Relaxed structures: Zn

Films of Zn with (0001) faces were cut to different thicknesses. Each has the bulk's composition, and bare surfaces. The in-plane lattice was held at the bulk's, and all atoms relaxed.

The (0001) surface of Zn (P63/mmc), 4.9 Å film, relaxed in PBE (VASP):
2
Lattice="2.6325 0 0 -1.3163 2.2798 0 0 0 15.4711" pbc="T T F"
Zn 1.316 0.76 6.504
Zn 0 1.52 8.967

The (0001) surface of Zn (P63/mmc), 7.4 Å film, relaxed in PBE (VASP):
3
Lattice="2.6325 0 0 -1.3163 2.2798 0 0 0 17.9422" pbc="T T F"
Zn 1.316 0.76 6.44
Zn 0 1.52 8.971
Zn 1.316 0.76 11.502

The (0001) surface of Zn (P63/mmc), 9.9 Å film, relaxed in PBE (VASP):
4
Lattice="2.6325 0 0 -1.3163 2.2798 0 0 0 20.4134" pbc="T T F"
Zn 1.316 0.76 6.459
Zn 0 1.52 8.974
Zn 1.316 0.76 11.44
Zn 0 1.52 13.955

The (0001) surface of Zn (P63/mmc), 12.4 Å film, relaxed in PBE (VASP):
5
Lattice="2.6325 0 0 -1.3163 2.2798 0 0 0 22.8845" pbc="T T F"
Zn 1.316 0.76 6.359
Zn 0 1.52 8.928
Zn 1.316 0.76 11.442
Zn 0 1.52 13.957
Zn 1.316 0.76 16.525
